Crystal record: CuBiTe2 (P3m1)

The starting structure is that of CdTe (P6_3mc), with Cd replaced by equal parts of Cu and Bi in one ordered arrangement.

We optimised the atoms and lattice with plane-wave PBE in GPAW, keeping the symmetry. For comparison we relaxed it with the machine-learned potential PET-OMat-S.

Computing times, on virtual CPUs of a shared server
Method | k-points | One run
PBE (GPAW) | 9×9×5 | 1.8 min on 2 CPUs
MS2 (VASP) | 9×9×5 | not given
HSE06 (VASP) | 5×5×3 | not given
PET-OMat-S | n/a | under 1 s on 1 CPU
One run is the wall time to compute the 4-atom cell from scratch, at fixed geometry with those k-points, plus any analysis of its bands, orbitals and charges, which differs between methods.

A machine-learned potential finds that this structure, once disturbed, distorts and gains at least 129 meV per atom. The density of states is a broadened average over interpolated bands, and can be 20% or more from the value at the Fermi level itself. The Fermi velocity is from interpolated bands, which at times puts it 10 to 20% too low.

The crystal is trigonal (P3m1). Its primitive cell in fractional coordinates:
a, b, c = 4.44, 4.44, 7.88 Å; α, β, γ = 90°, 90°, 120°
Cu 0.3333 0.6667 0.9765
Te 0.3333 0.6667 0.3159
Te 0.6667 0.3333 0.9239
Bi 0.6667 0.3333 0.5338

Property | Method and value
Formation energy (eV/atom) | PBE gives −0.005, PET-OMat-S gives 0.001
Volume per atom (Å³) | PBE gives 33.63, PET-OMat-S gives 33.45
Density of states at E_F (states/eV per atom) | PBE gives 0.33
Mean Fermi velocity (10⁵ m/s) | PBE gives 3.6

It has no band gap in PBE, and the states at the Fermi level are mainly Te p and Cu d. With 12×12×6 k-points in place of 9×9×5, PBE gives a mean Fermi velocity of 3.9 × 10⁵ m/s.

At 0 K, PET-OMat-S finds almost no stiffness against one strain.